Relaxed structures: MoPt3

Biaxial strain was applied to MoPt3 in the (001) plane. Positive strain is tensile. The atoms and the rest of the lattice relaxed, so that the only stress is the imposed one.

MoPt3 (Pm-3m), spin-polarized, relaxed in PBEsol (our DFT code):
{"group": "Pm-3m", "cell": {"a": 3.922}, "sites": [["Mo", "1a", 0, 0, 0], ["Pt", "3c", 0, 0.5, 0.5]]}

MoPt3 (Pm-3m), spin-polarized, relaxed in AM05 (VASP):
{"group": "Pm-3m", "cell": {"a": 3.909}, "sites": [["Mo", "1a", 0, 0, 0], ["Pt", "3c", 0, 0.5, 0.5]]}

MoPt3 (Pm-3m), -1.5% biaxial strain in the (001) plane, spin-polarized, relaxed in PBEsol (our DFT code):
{"group": "P4/mmm", "cell": {"a": 3.864, "c": 3.991}, "sites": [["Mo", "1a", 0, 0, 0], ["Pt", "1c", 0.5, 0.5, 0], ["Pt", "2e", 0, 0.5, 0.5]]}

MoPt3 (Pm-3m), -1.5% biaxial strain in the (001) plane, spin-polarized, relaxed in AM05 (VASP) (doubtful):
{"group": "P4/mmm", "cell": {"a": 3.851, "c": 3.973}, "sites": [["Mo", "1a", 0, 0, 0], ["Pt", "1c", 0.5, 0.5, 0], ["Pt", "2e", 0, 0.5, 0.5]]}

MoPt3 (Pm-3m), -1.5% biaxial strain in the (001) plane, spin-polarized, relaxed in r2SCAN (GPAW) (doubtful):
{"group": "P4/mmm", "cell": {"a": 3.898, "c": 4.027}, "sites": [["Mo", "1a", 0, 0, 0], ["Pt", "1c", 0.5, 0.5, 0], ["Pt", "2e", 0, 0.5, 0.5]]}

MoPt3 (Pm-3m), -1.5% biaxial strain in the (001) plane, spin-polarized, relaxed in HSE06 (our DFT code) (doubtful):
{"group": "P4/mmm", "cell": {"a": 3.881, "c": 4.012}, "sites": [["Mo", "1a", 0, 0, 0], ["Pt", "1c", 0.5, 0.5, 0], ["Pt", "2e", 0, 0.5, 0.5]]}

MoPt3 (Pm-3m), -0.75% biaxial strain in the (001) plane, spin-polarized, relaxed in PBEsol (our DFT code):
{"group": "P4/mmm", "cell": {"a": 3.893, "c": 3.957}, "sites": [["Mo", "1a", 0, 0, 0], ["Pt", "1c", 0.5, 0.5, 0], ["Pt", "2e", 0, 0.5, 0.5]]}

MoPt3 (Pm-3m), -0.75% biaxial strain in the (001) plane, spin-polarized, relaxed in AM05 (VASP):
{"group": "P4/mmm", "cell": {"a": 3.88, "c": 3.943}, "sites": [["Mo", "1a", 0, 0, 0], ["Pt", "1c", 0.5, 0.5, 0], ["Pt", "2e", 0, 0.5, 0.5]]}

MoPt3 (Pm-3m), -0.75% biaxial strain in the (001) plane, spin-polarized, relaxed in r2SCAN (GPAW):
{"group": "P4/mmm", "cell": {"a": 3.928, "c": 3.993}, "sites": [["Mo", "1a", 0, 0, 0], ["Pt", "1c", 0.5, 0.5, 0], ["Pt", "2e", 0, 0.5, 0.5]]}

MoPt3 (Pm-3m), -0.75% biaxial strain in the (001) plane, spin-polarized, relaxed in HSE06 (our DFT code) (doubtful):
{"group": "P4/mmm", "cell": {"a": 3.911, "c": 3.977}, "sites": [["Mo", "1a", 0, 0, 0], ["Pt", "1c", 0.5, 0.5, 0], ["Pt", "2e", 0, 0.5, 0.5]]}

MoPt3 (Pm-3m), +0.75% biaxial strain in the (001) plane, spin-polarized, relaxed in PBEsol (our DFT code):
{"group": "P4/mmm", "cell": {"a": 3.952, "c": 3.888}, "sites": [["Mo", "1a", 0, 0, 0], ["Pt", "1c", 0.5, 0.5, 0], ["Pt", "2e", 0, 0.5, 0.5]]}

MoPt3 (Pm-3m), +0.75% biaxial strain in the (001) plane, spin-polarized, relaxed in AM05 (VASP):
{"group": "P4/mmm", "cell": {"a": 3.939, "c": 3.876}, "sites": [["Mo", "1a", 0, 0, 0], ["Pt", "1c", 0.5, 0.5, 0], ["Pt", "2e", 0, 0.5, 0.5]]}

MoPt3 (Pm-3m), +0.75% biaxial strain in the (001) plane, spin-polarized, relaxed in r2SCAN (GPAW):
{"group": "P4/mmm", "cell": {"a": 3.987, "c": 3.923}, "sites": [["Mo", "1a", 0, 0, 0], ["Pt", "1c", 0.5, 0.5, 0], ["Pt", "2e", 0, 0.5, 0.5]]}

MoPt3 (Pm-3m), +0.75% biaxial strain in the (001) plane, spin-polarized, relaxed in HSE06 (our DFT code):
{"group": "P4/mmm", "cell": {"a": 3.97, "c": 3.905}, "sites": [["Mo", "1a", 0, 0, 0], ["Pt", "1c", 0.5, 0.5, 0], ["Pt", "2e", 0, 0.5, 0.5]]}

MoPt3 (Pm-3m), +1.5% biaxial strain in the (001) plane, spin-polarized, relaxed in PBEsol (our DFT code):
{"group": "P4/mmm", "cell": {"a": 3.981, "c": 3.854}, "sites": [["Mo", "1a", 0, 0, 0], ["Pt", "1c", 0.5, 0.5, 0], ["Pt", "2e", 0, 0.5, 0.5]]}

MoPt3 (Pm-3m), +1.5% biaxial strain in the (001) plane, spin-polarized, relaxed in AM05 (VASP):
{"group": "P4/mmm", "cell": {"a": 3.968, "c": 3.842}, "sites": [["Mo", "1a", 0, 0, 0], ["Pt", "1c", 0.5, 0.5, 0], ["Pt", "2e", 0, 0.5, 0.5]]}

MoPt3 (Pm-3m), +1.5% biaxial strain in the (001) plane, spin-polarized, relaxed in r2SCAN (GPAW):
{"group": "P4/mmm", "cell": {"a": 4.017, "c": 3.889}, "sites": [["Mo", "1a", 0, 0, 0], ["Pt", "1c", 0.5, 0.5, 0], ["Pt", "2e", 0, 0.5, 0.5]]}

MoPt3 (Pm-3m), +1.5% biaxial strain in the (001) plane, spin-polarized, relaxed in HSE06 (our DFT code):
{"group": "P4/mmm", "cell": {"a": 3.999, "c": 3.869}, "sites": [["Mo", "1a", 0, 0, 0], ["Pt", "1c", 0.5, 0.5, 0], ["Pt", "2e", 0, 0.5, 0.5]]}

MoPt3 (Pm-3m), +1.5% biaxial strain in the (001) plane, other dimensions held, spin-polarized, relaxed in PBEsol (our DFT code):
{"group": "P4/mmm", "cell": {"a": 3.981, "c": 3.922}, "sites": [["Mo", "1a", 0, 0, 0], ["Pt", "1c", 0.5, 0.5, 0], ["Pt", "2e", 0, 0.5, 0.5]]}

MoPt3 (Pm-3m), +1.5% biaxial strain in the (001) plane, other dimensions held, spin-polarized, relaxed in AM05 (VASP):
{"group": "P4/mmm", "cell": {"a": 3.968, "c": 3.909}, "sites": [["Mo", "1a", 0, 0, 0], ["Pt", "1c", 0.5, 0.5, 0], ["Pt", "2e", 0, 0.5, 0.5]]}

MoPt3 (Pm-3m), +1.5% biaxial strain in the (001) plane, other dimensions held, spin-polarized, relaxed in r2SCAN (GPAW):
{"group": "P4/mmm", "cell": {"a": 4.017, "c": 3.958}, "sites": [["Mo", "1a", 0, 0, 0], ["Pt", "1c", 0.5, 0.5, 0], ["Pt", "2e", 0, 0.5, 0.5]]}

MoPt3 (Pm-3m), +1.5% biaxial strain in the (001) plane, other dimensions held, spin-polarized, relaxed in HSE06 (our DFT code):
{"group": "P4/mmm", "cell": {"a": 3.999, "c": 3.94}, "sites": [["Mo", "1a", 0, 0, 0], ["Pt", "1c", 0.5, 0.5, 0], ["Pt", "2e", 0, 0.5, 0.5]]}
